Relaxed structures: PbGeSSe

Films of PbGeSSe with (100) faces were cut to different thicknesses. Each has the bulk's composition, and bare surfaces. Indices refer to the conventional cell of the ordered crystal (Pmn21). On the tetragonal axes of the simpler crystal in which Ge and Se aren't told apart, (100) is of the type {100}. The in-plane lattice was held at the bulk's, and all atoms relaxed.

The (100) surface of PbGeSSe (Pmn21), 4.0 Å film, relaxed in PBEsol (GPAW):
8
Lattice="11.5487 0 0 0 4.1103 0 0 0 15.0122" pbc="T T F"
Pb 1.38 1.028 6.386
Se 4.426 1.028 6.612
Ge 7.301 1.028 6.819
S 10.005 1.028 6.914
S 1.544 3.083 8.099
Ge 4.248 3.083 8.194
Se 7.123 3.083 8.401
Pb 10.169 3.083 8.626

The (100) surface of PbGeSSe (Pmn21), 6.0 Å film, relaxed in PBEsol (GPAW):
12
Lattice="11.5487 0 0 0 4.1103 0 0 0 17.0244" pbc="T T F"
Pb 1.66 1.027 6.516
S 9.7 1.028 6.57
Se 4.266 1.027 6.673
Ge 7.478 1.028 6.721
S 1.506 3.083 8.512
Ge 4.272 3.083 8.512
Se 7.099 3.083 8.512
Pb 10.132 3.083 8.512
Ge 7.478 1.028 10.303
Se 4.266 1.027 10.351
Pb 1.66 1.027 10.509
S 9.7 1.028 10.454
